Relaxed structures: SnSi2

Biaxial strain was applied to SnSi2 in the (0001) plane. Positive strain is tensile. The atoms and the rest of the lattice relaxed, so that the only stress is the imposed one.

SnSi2 (P3m1), relaxed in N12 (VASP):
{"group": "P3m1", "cell": {"a": 4.07, "c": 10.008}, "sites": [["Si", "1a", 0, 0, 0.4831], ["Si", "1b", "1/3", "2/3", 0.8346], ["Si", "1c", "2/3", "1/3", 0.1844], ["Si", "1c", "2/3", "1/3", 0.4154], ["Sn", "1a", 0, 0, 0.7415], ["Sn", "1b", "1/3", "2/3", 0.091]]}

SnSi2 (P3m1), +1.2% biaxial strain in the (0001) plane, relaxed in r2SCAN (VASP):
{"group": "P3m1", "cell": {"a": 4.165, "c": 10.06}, "sites": [["Si", "1a", 0, 0, 0.484], ["Si", "1b", "1/3", "2/3", 0.8337], ["Si", "1c", "2/3", "1/3", 0.1819], ["Si", "1c", "2/3", "1/3", 0.4154], ["Sn", "1a", 0, 0, 0.7435], ["Sn", "1b", "1/3", "2/3", 0.0916]]}

SnSi2 (P3m1), +1.2% biaxial strain in the (0001) plane, relaxed in PBEsol (Quantum ESPRESSO):
{"group": "P3m1", "cell": {"a": 4.152, "c": 10.011}, "sites": [["Si", "1a", 0, 0, 0.4828], ["Si", "1b", "1/3", "2/3", 0.8336], ["Si", "1c", "2/3", "1/3", 0.1825], ["Si", "1c", "2/3", "1/3", 0.4167], ["Sn", "1a", 0, 0, 0.7427], ["Sn", "1b", "1/3", "2/3", 0.0917]]}

SnSi2 (P3m1), +1.2% biaxial strain in the (0001) plane, relaxed in N12 (VASP):
{"group": "P3m1", "cell": {"a": 4.119, "c": 9.956}, "sites": [["Si", "1a", 0, 0, 0.4827], ["Si", "1b", "1/3", "2/3", 0.8337], ["Si", "1c", "2/3", "1/3", 0.1833], ["Si", "1c", "2/3", "1/3", 0.4156], ["Sn", "1a", 0, 0, 0.7428], ["Sn", "1b", "1/3", "2/3", 0.0919]]}

SnSi2 (P3m1), +2.4% biaxial strain in the (0001) plane, relaxed in r2SCAN (VASP):
{"group": "P3m1", "cell": {"a": 4.214, "c": 10.012}, "sites": [["Si", "1a", 0, 0, 0.4836], ["Si", "1b", "1/3", "2/3", 0.8329], ["Si", "1c", "2/3", "1/3", 0.181], ["Si", "1c", "2/3", "1/3", 0.4156], ["Sn", "1a", 0, 0, 0.7446], ["Sn", "1b", "1/3", "2/3", 0.0925]]}

SnSi2 (P3m1), +2.4% biaxial strain in the (0001) plane, relaxed in PBEsol (Quantum ESPRESSO):
{"group": "P3m1", "cell": {"a": 4.201, "c": 9.955}, "sites": [["Si", "1a", 0, 0, 0.4821], ["Si", "1b", "1/3", "2/3", 0.8327], ["Si", "1c", "2/3", "1/3", 0.1815], ["Si", "1c", "2/3", "1/3", 0.4172], ["Sn", "1a", 0, 0, 0.7437], ["Sn", "1b", "1/3", "2/3", 0.0927]]}

SnSi2 (P3m1), +2.4% biaxial strain in the (0001) plane, relaxed in N12 (VASP):
{"group": "P3m1", "cell": {"a": 4.168, "c": 9.905}, "sites": [["Si", "1a", 0, 0, 0.4822], ["Si", "1b", "1/3", "2/3", 0.8329], ["Si", "1c", "2/3", "1/3", 0.1822], ["Si", "1c", "2/3", "1/3", 0.4159], ["Sn", "1a", 0, 0, 0.7439], ["Sn", "1b", "1/3", "2/3", 0.0929]]}

SnSi2 (P3m1), +3.6% biaxial strain in the (0001) plane, relaxed in r2SCAN (VASP):
{"group": "P3m1", "cell": {"a": 4.264, "c": 9.965}, "sites": [["Si", "1a", 0, 0, 0.4832], ["Si", "1b", "1/3", "2/3", 0.8321], ["Si", "1c", "2/3", "1/3", 0.18], ["Si", "1c", "2/3", "1/3", 0.4159], ["Sn", "1a", 0, 0, 0.7456], ["Sn", "1b", "1/3", "2/3", 0.0933]]}

SnSi2 (P3m1), +3.6% biaxial strain in the (0001) plane, relaxed in PBEsol (Quantum ESPRESSO):
{"group": "P3m1", "cell": {"a": 4.25, "c": 9.905}, "sites": [["Si", "1a", 0, 0, 0.4817], ["Si", "1b", "1/3", "2/3", 0.8319], ["Si", "1c", "2/3", "1/3", 0.1805], ["Si", "1c", "2/3", "1/3", 0.4175], ["Sn", "1a", 0, 0, 0.7448], ["Sn", "1b", "1/3", "2/3", 0.0936]]}

SnSi2 (P3m1), +3.6% biaxial strain in the (0001) plane, relaxed in N12 (VASP):
{"group": "P3m1", "cell": {"a": 4.217, "c": 9.852}, "sites": [["Si", "1a", 0, 0, 0.4813], ["Si", "1b", "1/3", "2/3", 0.8321], ["Si", "1c", "2/3", "1/3", 0.1815], ["Si", "1c", "2/3", "1/3", 0.4167], ["Sn", "1a", 0, 0, 0.7445], ["Sn", "1b", "1/3", "2/3", 0.0938]]}

SnSi2 (P3m1), +3.6% biaxial strain in the (0001) plane, other dimensions held, relaxed in r2SCAN (VASP):
{"group": "P3m1", "cell": {"a": 4.264, "c": 10.11}, "sites": [["Si", "1a", 0, 0, 0.4838], ["Si", "1b", "1/3", "2/3", 0.8329], ["Si", "1c", "2/3", "1/3", 0.1807], ["Si", "1c", "2/3", "1/3", 0.415], ["Sn", "1a", 0, 0, 0.7449], ["Sn", "1b", "1/3", "2/3", 0.0927]]}

SnSi2 (P3m1), +3.6% biaxial strain in the (0001) plane, other dimensions held, relaxed in PBEsol (Quantum ESPRESSO):
{"group": "P3m1", "cell": {"a": 4.25, "c": 10.073}, "sites": [["Si", "1a", 0, 0, 0.4826], ["Si", "1b", "1/3", "2/3", 0.8328], ["Si", "1c", "2/3", "1/3", 0.1813], ["Si", "1c", "2/3", "1/3", 0.4164], ["Sn", "1a", 0, 0, 0.7441], ["Sn", "1b", "1/3", "2/3", 0.0928]]}

SnSi2 (P3m1), +3.6% biaxial strain in the (0001) plane, other dimensions held, relaxed in N12 (VASP):
{"group": "P3m1", "cell": {"a": 4.217, "c": 10.007}, "sites": [["Si", "1a", 0, 0, 0.4824], ["Si", "1b", "1/3", "2/3", 0.8329], ["Si", "1c", "2/3", "1/3", 0.1821], ["Si", "1c", "2/3", "1/3", 0.4153], ["Sn", "1a", 0, 0, 0.7442], ["Sn", "1b", "1/3", "2/3", 0.0931]]}
